Trigonal Al8NAs4Sb3 from first principles

Al8NAs4Sb3 was derived from Ga8NAs4Sb3 (P3m1; itself made from GaAs by substitution) by replacing Ga by Al.

VASP relaxed the cell in PBEsol, with PBE PAW potentials (N, Al, As, Sb), a 520 eV cutoff, Gaussian smearing of 0.1 eV. A copy was also relaxed with the machine-learned potential PET-OMat-S.

Computing times, on virtual CPUs of a shared server
Method | k-points | One run
PBEsol (VASP) | 9×9×1 | 3.4 min on 1 CPU
PET-OMat-S | n/a | under 1 s on 1 CPU
One run is the wall time to compute the 16-atom cell from scratch, at fixed geometry with those k-points, plus any analysis of its bands, orbitals and charges, which differs between methods.

A machine-learned potential finds that this structure, once disturbed, distorts and gains at least 71 meV per atom. The density of states is a broadened average over interpolated bands, and can be 20% or more from the value at the Fermi level itself.

Property | PBEsol | PET-OMat-S
Formation energy (eV/atom) | −0.211 | −0.245
Volume per atom (Å³) | 23.48 | 24.14
Density of states within 0.4 eV of E_F (states/eV per atom) | 0.09 | n/a

It has no band gap in PBEsol.

At 0 K, PET-OMat-S finds it unstable, with imaginary vibration at the zone centre (down to 146i cm⁻¹).

The crystal is trigonal (P3m1). Its primitive cell in fractional coordinates:
a, b, c = 4.035, 4.035, 26.649 Å; α, β, γ = 90°, 90°, 120°
N 0 0 0.9746
Al 0.6667 0.3333 0.2509
Al 0 0 0.1089
Al 0.6667 0.3333 0.4969
Al 0 0 0.3736
Al 0.6667 0.3333 0.7612
Al 0 0 0.62
Al 0.6667 0.3333 0.9876
Al 0 0 0.905
As 0.6667 0.3333 0.0801
As 0.6667 0.3333 0.3434
As 0 0 0.4665
As 0.6667 0.3333 0.5898
Sb 0 0 0.2093
Sb 0 0 0.72
Sb 0.6667 0.3333 0.8603